Ba3CaSb2O (P4/mmm)

This crystal was derived from Ba3ZnP2O (P4/mmm; itself made from Ba3ZnN2O by substitution) by replacing Zn by Cd, then replacing Cd by Ca, then replacing P by Sb.

Structure relaxed by PBE in the program VASP. Also run on that structure: r2SCAN (VASP). Relaxed separately: the machine-learned potential MACE-MPA-0.

Computing times, on virtual CPUs of a shared server
Method | k-points | One run
PBE (VASP) | 9×9×4 | 4.3 min on 2 CPUs
r2SCAN (VASP) | 9×9×4 | 12 min on 2 CPUs
MACE-MPA-0 | n/a | under 1 s on 1 CPU
One run is the wall time to compute the 7-atom cell from scratch, at fixed geometry with those k-points, plus any analysis of its bands, orbitals and charges, which differs between methods.

A machine-learned potential finds that this structure, once disturbed, distorts and gains at least 214 meV per atom. The density of states is a broadened average over interpolated bands, and can be 20% or more from the value at the Fermi level itself. The orbitals' densities at the program's own Fermi level add up to more than the PBE density of states. Two such values in three are over 10% too low, and some by half.

data_Ba3CaSb2O
_symmetry_space_group_name_H-M 'P4/mmm'
_symmetry_Int_Tables_number 123
_cell_length_a 4.875
_cell_length_b 4.875
_cell_length_c 12.558
_cell_angle_alpha 90
_cell_angle_beta 90
_cell_angle_gamma 90
loop_
_atom_site_label
_atom_site_fract_x
_atom_site_fract_y
_atom_site_fract_z
O1 0 0 0.5
Sb1 0.5 0.5 0.2346
Ca1 0.5 0.5 0
Ba1 0 0 0.2977
Ba2 0.5 0.5 0.5

At 0 K, MACE-MPA-0 finds it unstable, with imaginary vibration at the zone centre (down to 105i cm⁻¹).

Property | Method and value
Formation energy (eV/atom) | PBE gives −1.167, MACE-MPA-0 gives −1.191
Volume per atom (Å³) | PBE gives 42.64, MACE-MPA-0 gives 42.42
Bulk modulus (GPa) | MACE-MPA-0 gives 27
Density of states at E_F (states/eV per atom) | PBE gives 0.16, r2SCAN gives 0.09

It has no band gap in PBE. Local-orbital PBEsol in the program SIESTA disagrees on the volume per atom, giving 39.40 Å³.